Relaxed structures: TaNbO5

Films of TaNbO5 with (010) faces were cut to different thicknesses. Each has the bulk's composition, and bare surfaces. Indices refer to the conventional cell of the ordered crystal (P21/m). The in-plane lattice was held at the bulk's, and all atoms relaxed.

TaNbO5 (P21/m), relaxed in PBEsol (VASP):
{"group": "P2_1/m", "cell": {"a": 3.9, "b": 3.832, "c": 12.958, "beta": 90.11}, "sites": [["Nb", "2e", 0.054, 0.75, 0.897], ["O", "2e", 0.0034, 0.25, 0.5647], ["O", "2e", 0.004, 0.25, 0.9347], ["O", "2e", 0.0088, 0.75, 0.751], ["O", "2e", 0.4848, 0.25, 0.0996], ["O", "2e", 0.4892, 0.25, 0.3982], ["Ta", "2e", 0.0301, 0.75, 0.6043]]}

The (010) surface of TaNbO5 (P21/m), 3.8 Å film, relaxed in PBEsol (VASP):
14
Lattice="12.9575 -0.0004 0 -0.0069 3.8999 0 0 0 14.9158" pbc="T T F"
O 7.801 1.93 6.34
O 11.618 1.926 6.348
O 0.679 3.782 6.394
O 5.76 3.852 6.397
Ta 7.806 0.033 6.802
Nb 11.62 0.132 6.835
O 9.71 3.847 6.945
O 3.24 0.052 7.97
Nb 1.331 3.768 8.081
Ta 5.144 3.867 8.114
O 7.191 0.047 8.519
O 12.272 0.117 8.522
O 1.333 1.973 8.568
O 5.15 1.969 8.575

The (010) surface of TaNbO5 (P21/m), 5.7 Å film, relaxed in PBEsol (VASP):
21
Lattice="12.9575 -0.0004 0 -0.0069 3.8999 0 0 0 16.8316" pbc="T T F"
O 9.751 3.879 5.835
O 11.6 2.02 6.142
O 7.885 1.952 6.262
Ta 8.008 0.078 6.599
Nb 11.547 0.257 6.551
O 0.462 3.869 6.655
O 6.064 3.847 6.827
O 8.491 0.074 8.416
O 11.231 0.231 8.416
O 1.056 1.884 8.416
O 4.951 1.883 8.416
Nb 1.258 3.712 8.416
O 3.101 3.836 8.416
Ta 5.033 3.813 8.416
O 6.064 3.847 10.004
Ta 8.008 0.078 10.233
O 0.462 3.869 10.177
Nb 11.547 0.257 10.281
O 7.885 1.952 10.569
O 11.6 2.02 10.689
O 9.751 3.879 10.997

The (010) surface of TaNbO5 (P21/m), 7.7 Å film, relaxed in PBEsol (VASP):
28
Lattice="12.9575 -0.0004 0 -0.0069 3.8999 0 0 0 18.7474" pbc="T T F"
O 7.792 1.911 6.238
O 11.609 1.913 6.235
O 0.6 3.786 6.451
O 5.817 3.818 6.458
O 9.703 3.81 6.558
Ta 7.788 0.052 6.676
Nb 11.606 0.137 6.699
O 3.211 3.835 8.019
Nb 1.322 3.684 8.164
Ta 5.095 3.806 8.196
O 1.254 1.868 8.373
O 5.173 1.891 8.392
O 7.438 0.035 8.496
O 11.994 0.059 8.501
O 0.956 3.841 10.246
O 5.512 3.865 10.252
O 7.777 2.009 10.355
O 11.696 2.032 10.375
Ta 7.855 0.094 10.551
Nb 11.628 0.215 10.584
O 9.74 0.064 10.728
Nb 1.345 3.762 12.049
Ta 5.163 3.847 12.071
O 3.248 0.09 12.189
O 7.133 0.081 12.289
O 12.35 0.114 12.296
O 1.342 1.986 12.513
O 5.159 1.988 12.509

The (010) surface of TaNbO5 (P21/m), 9.6 Å film, relaxed in PBEsol (VASP):
35
Lattice="12.9575 -0.0004 0 -0.0069 3.8999 0 0 0 20.6632" pbc="T T F"
O 11.682 1.923 6.032
O 7.76 1.918 6.058
O 9.723 3.84 6.383
Ta 7.772 0.045 6.522
Nb 11.654 0.149 6.528
O 0.664 3.832 6.565
O 5.797 3.843 6.571
Nb 1.317 3.742 8.338
O 3.223 3.86 8.316
O 7.604 0.049 8.368
O 11.863 0.113 8.368
Ta 5.122 3.838 8.362
O 1.207 1.92 8.465
O 5.236 1.914 8.469
O 0.73 0.019 10.332
O 9.749 0.087 10.332
Ta 7.858 0.185 10.332
Nb 11.633 0.321 10.332
O 7.808 2.042 10.332
O 11.641 2.109 10.332
O 5.75 3.895 10.332
O 1.207 1.92 12.199
O 5.236 1.914 12.194
O 7.604 0.049 12.295
O 11.863 0.113 12.295
Nb 1.317 3.742 12.325
Ta 5.122 3.838 12.301
O 3.223 3.86 12.348
Ta 7.772 0.045 14.141
Nb 11.654 0.149 14.135
O 0.664 3.832 14.098
O 5.797 3.843 14.093
O 9.723 3.84 14.28
O 7.76 1.918 14.605
O 11.682 1.923 14.631
